Relaxed structures: VOBr2

In VOBr2, the spins of the V atoms were started parallel, alternating in sign from one plane of V to the next, or absent. The atoms, the lattice and the sizes of the moments relaxed in each state.

VOBr2 (Immm), spins ferromagnetic, relaxed in r2SCAN+D3(BJ) (VASP):
{"group": "Immm", "cell": {"a": 3.593, "b": 3.643, "c": 12.74}, "sites": [["Br", "4j", 0, 0.5, 0.139], ["O", "2b", 0, 0.5, 0.5], ["V", "2a", 0, 0, 0]]}

VOBr2 (Immm), spins ferromagnetic, relaxed in rev-vdW-DF2 (VASP):
{"group": "Immm", "cell": {"a": 3.604, "b": 3.646, "c": 12.689}, "sites": [["Br", "4j", 0, 0.5, 0.1401], ["O", "2b", 0, 0.5, 0.5], ["V", "2a", 0, 0, 0]]}

VOBr2 (Immm), spins alternating (001) planes, relaxed in r2SCAN+D3(BJ) (VASP):
{"group": "Immm", "cell": {"a": 3.593, "b": 3.642, "c": 12.762}, "sites": [["Br", "4j", 0, 0.5, 0.1388], ["O", "2b", 0, 0.5, 0.5], ["V", "2a", 0, 0, 0]]}

VOBr2 (Immm), spins alternating (001) planes, relaxed in rev-vdW-DF2 (VASP):
{"group": "Immm", "cell": {"a": 3.604, "b": 3.645, "c": 12.703}, "sites": [["Br", "4j", 0, 0.5, 0.14], ["O", "2b", 0, 0.5, 0.5], ["V", "2a", 0, 0, 0]]}

VOBr2 (Immm), spins alternating (110) planes, relaxed in r2SCAN+D3(BJ) (VASP):
{"group": "Immm", "cell": {"a": 3.591, "b": 3.596, "c": 12.876}, "sites": [["Br", "4j", 0, 0.5, 0.1391], ["O", "2b", 0, 0.5, 0.5], ["V", "2a", 0, 0, 0]]}

VOBr2 (started in Immm), spins alternating (110) planes, relaxed in rev-vdW-DF2 (VASP):
{"group": "C2/m", "cell": {"a": 5.07, "b": 12.901, "c": 3.569, "beta": 134.73}, "sites": [["Br", "4h", 0, 0.1404, 0.5], ["O", "2d", 0, 0.5, 0.5], ["V", "2a", 0, 0, 0]]}

VOBr2 (Immm), no spin, relaxed in r2SCAN+D3(BJ) (VASP):
{"group": "Immm", "cell": {"a": 3.43, "b": 3.587, "c": 13.082}, "sites": [["Br", "4j", 0, 0.5, 0.3595], ["O", "2d", 0, 0.5, 0], ["V", "2a", 0, 0, 0]]}

VOBr2 (Immm), no spin, relaxed in rev-vdW-DF2 (VASP):
{"group": "Immm", "cell": {"a": 3.431, "b": 3.601, "c": 13.07}, "sites": [["Br", "4j", 0, 0.5, 0.3583], ["O", "2d", 0, 0.5, 0], ["V", "2a", 0, 0, 0]]}
